Relaxed structures: Ga3P2Sb

Hydrostatic pressure was applied to Ga3P2Sb. The atoms and the lattice relaxed at each pressure.

Ga3P2Sb (I-4m2), relaxed in r2SCAN (VASP):
{"group": "I-4m2", "cell": {"a": 4.014, "c": 17.028}, "sites": [["Ga", "2a", 0, 0, 0], ["Ga", "4e", 0, 0, 0.3457], ["P", "4f", 0, 0.5, 0.5772], ["Sb", "2c", 0, 0.5, 0.25]]}

Ga3P2Sb (I-4m2), relaxed in N12 (VASP):
{"group": "I-4m2", "cell": {"a": 3.988, "c": 16.935}, "sites": [["Ga", "2a", 0, 0, 0], ["Ga", "4e", 0, 0, 0.3459], ["P", "4f", 0, 0.5, 0.5771], ["Sb", "2c", 0, 0.5, 0.25]]}

Ga3P2Sb (I-4m2), relaxed in LDA (GPAW):
{"group": "I-4m2", "cell": {"a": 3.989, "c": 16.882}, "sites": [["Ga", "2a", 0, 0, 0], ["Ga", "4e", 0, 0, 0.3448], ["P", "4f", 0, 0.5, 0.5776], ["Sb", "2c", 0, 0.5, 0.25]]}

Ga3P2Sb (I-4m2), at 1.5 GPa, relaxed in r2SCAN (VASP):
{"group": "I-4m2", "cell": {"a": 3.988, "c": 16.92}, "sites": [["Ga", "2a", 0, 0, 0], ["Ga", "4e", 0, 0, 0.3458], ["P", "4f", 0, 0.5, 0.5772], ["Sb", "2c", 0, 0.5, 0.25]]}

Ga3P2Sb (I-4m2), at 1.5 GPa, relaxed in PBEsol (VASP):
{"group": "I-4m2", "cell": {"a": 3.977, "c": 16.847}, "sites": [["Ga", "2a", 0, 0, 0], ["Ga", "4e", 0, 0, 0.346], ["P", "4f", 0, 0.5, 0.5771], ["Sb", "2c", 0, 0.5, 0.25]]}

Ga3P2Sb (I-4m2), at 1.5 GPa, relaxed in N12 (VASP):
{"group": "I-4m2", "cell": {"a": 3.962, "c": 16.823}, "sites": [["Ga", "2a", 0, 0, 0], ["Ga", "4e", 0, 0, 0.346], ["P", "4f", 0, 0.5, 0.5771], ["Sb", "2c", 0, 0.5, 0.25]]}

Ga3P2Sb (I-4m2), at 1.5 GPa, relaxed in LDA (SIESTA):
{"group": "I-4m2", "cell": {"a": 3.963, "c": 16.781}, "sites": [["Ga", "2a", 0, 0, 0], ["Ga", "4e", 0, 0, 0.3457], ["P", "4f", 0, 0.5, 0.5772], ["Sb", "2c", 0, 0.5, 0.25]]}

Ga3P2Sb (I-4m2), at 3 GPa, relaxed in r2SCAN (VASP):
{"group": "I-4m2", "cell": {"a": 3.964, "c": 16.818}, "sites": [["Ga", "2a", 0, 0, 0], ["Ga", "4e", 0, 0, 0.3459], ["P", "4f", 0, 0.5, 0.5772], ["Sb", "2c", 0, 0.5, 0.25]]}

Ga3P2Sb (I-4m2), at 3 GPa, relaxed in PBEsol (VASP):
{"group": "I-4m2", "cell": {"a": 3.953, "c": 16.742}, "sites": [["Ga", "2a", 0, 0, 0], ["Ga", "4e", 0, 0, 0.3461], ["P", "4f", 0, 0.5, 0.5771], ["Sb", "2c", 0, 0.5, 0.25]]}

Ga3P2Sb (I-4m2), at 3 GPa, relaxed in N12 (VASP):
{"group": "I-4m2", "cell": {"a": 3.939, "c": 16.718}, "sites": [["Ga", "2a", 0, 0, 0], ["Ga", "4e", 0, 0, 0.3462], ["P", "4f", 0, 0.5, 0.577], ["Sb", "2c", 0, 0.5, 0.25]]}

Ga3P2Sb (I-4m2), at 3 GPa, relaxed in LDA (SIESTA):
{"group": "I-4m2", "cell": {"a": 3.939, "c": 16.68}, "sites": [["Ga", "2a", 0, 0, 0], ["Ga", "4e", 0, 0, 0.3458], ["P", "4f", 0, 0.5, 0.5772], ["Sb", "2c", 0, 0.5, 0.25]]}

Ga3P2Sb (I-4m2), at 6 GPa, relaxed in r2SCAN (VASP):
{"group": "I-4m2", "cell": {"a": 3.922, "c": 16.631}, "sites": [["Ga", "2a", 0, 0, 0], ["Ga", "4e", 0, 0, 0.3461], ["P", "4f", 0, 0.5, 0.5771], ["Sb", "2c", 0, 0.5, 0.25]]}

Ga3P2Sb (I-4m2), at 6 GPa, relaxed in PBEsol (VASP):
{"group": "I-4m2", "cell": {"a": 3.91, "c": 16.556}, "sites": [["Ga", "2a", 0, 0, 0], ["Ga", "4e", 0, 0, 0.3463], ["P", "4f", 0, 0.5, 0.577], ["Sb", "2c", 0, 0.5, 0.25]]}

Ga3P2Sb (I-4m2), at 6 GPa, relaxed in N12 (VASP):
{"group": "I-4m2", "cell": {"a": 3.896, "c": 16.543}, "sites": [["Ga", "2a", 0, 0, 0], ["Ga", "4e", 0, 0, 0.3463], ["P", "4f", 0, 0.5, 0.577], ["Sb", "2c", 0, 0.5, 0.25]]}

Ga3P2Sb (I-4m2), at 6 GPa, relaxed in LDA (GPAW):
{"group": "I-4m2", "cell": {"a": 3.903, "c": 16.502}, "sites": [["Ga", "2a", 0, 0, 0], ["Ga", "4e", 0, 0, 0.3451], ["P", "4f", 0, 0.5, 0.5775], ["Sb", "2c", 0, 0.5, 0.25]]}
